Relaxed structures: Ti3Ir

One point defect at a time was put into Ti3Ir: Ti vacancy; Ir-on-Ti antisite; Ir vacancy. The perfect cell has 32 atoms. Its lattice was held, and the atoms relaxed.

A neutral Ir-on-Ti antisite in Ti3Ir (Pm-3n), 32-atom cell, relaxed in r2SCAN (VASP):
{"group": "I-4m2", "cell": {"a": 10.0, "c": 10.0}, "sites": [["Ir", "2a", 0, 0, 0], ["Ir", "8i", 0, 0.2492, 0.6258], ["Ir", "8i", 0, 0.2526, 0.1264], ["Ti", "2b", 0, 0, 0.5], ["Ti", "2c", 0, 0.5, 0.25], ["Ti", "2d", 0, 0.5, 0.75], ["Ti", "4e", 0, 0, 0.2455], ["Ti", "4f", 0, 0.5, 0.5006], ["Ti", "16j", 0.1239, 0.2457, 0.8756], ["Ti", "16j", 0.1256, 0.2493, 0.3744]]}

A neutral Ir-on-Ti antisite in Ti3Ir (Pm-3n), 32-atom cell, relaxed in PBE (VASP):
{"group": "I-4m2", "cell": {"a": 10.023, "c": 10.023}, "sites": [["Ir", "2a", 0, 0, 0], ["Ir", "8i", 0, 0.2493, 0.6253], ["Ir", "8i", 0, 0.2521, 0.1267], ["Ti", "2b", 0, 0, 0.5], ["Ti", "2c", 0, 0.5, 0.25], ["Ti", "2d", 0, 0.5, 0.75], ["Ti", "4e", 0, 0, 0.246], ["Ti", "4f", 0, 0.5, 0.5007], ["Ti", "16j", 0.1237, 0.246, 0.8753], ["Ti", "16j", 0.1257, 0.2499, 0.3745]]}
